Computed properties of GaAuO3 (Cmmm)

This crystal was built from ScAuO3 (Cmmm) by replacing Sc by Ga.

Method
r2SCAN: meta-GGA DFT (our DFT code), gave the structure
HSE06: hybrid DFT (VASP), at the r2SCAN geometry
PBEsol: plane-wave DFT (our DFT code), relaxed for itself
MACE-MPA-0: machine-learned potential, relaxed for itself

Computing times, on virtual CPUs of a shared AMD EPYC server
Method | k-points | One run
r2SCAN (our DFT code) | 4×4×9 | 39 s on 1 CPU
PBEsol (our DFT code) | 4×4×9 | 24 s on 1 CPU
MS2 (GPAW) | 4×4×9 | not given
SCAN+rVV10 (VASP) | 4×4×9 | not given
r2SCANh (VASP) | 3×3×5 | not given
HSE06 (VASP) | 3×3×5 | not given
MACE-MPA-0 | n/a | under 1 s on 1 CPU
One run is the wall time to compute the 10-atom cell from scratch, at fixed geometry with those k-points, plus any analysis of its bands, orbitals and charges, which differs between methods.

Properties
Property | Method and value
Band gap (eV) | r2SCAN gives 1.48, HSE06 gives 2.70, PBEsol gives 1.14
Formation energy (eV/atom) | r2SCAN gives −1.092, PBEsol gives −1.013, MACE-MPA-0 gives −1.051
Volume per atom (Å³) | r2SCAN gives 11.50, PBEsol gives 11.48, MACE-MPA-0 gives 12.17
Bulk modulus (GPa) | PBEsol gives 169, MACE-MPA-0 gives 119
Harmonic-mean hole mass (m_e) | r2SCAN gives 1.82, PBEsol gives 2.04
Long-wavelength refractive index | r2SCAN gives 2.48

In r2SCAN the gap is indirect; the valence edge is mainly O p and Au d; the conduction edge is mainly O p and Au d.

Stability
At 0 K, r2SCAN finds a vibration that is very soft or unstable, though PBEsol finds no imaginary vibration at the zone centre.

Structure
data_GaAuO3
_symmetry_space_group_name_H-M 'Cmmm'
_symmetry_Int_Tables_number 65
_cell_length_a 7.789
_cell_length_b 9.894
_cell_length_c 2.984
_cell_angle_alpha 90
_cell_angle_beta 90
_cell_angle_gamma 90
loop_
_atom_site_label
_atom_site_fract_x
_atom_site_fract_y
_atom_site_fract_z
O1 0 0.1402 0.5
O2 0.3219 0.1419 0
Ga1 0.25 0.25 0.5
Au1 0 0 0
Au2 0 0.5 0

Ga has 6 O at 1.92 to 2.23 Å; Au has 4 O at 1.97 to 2.04 Å.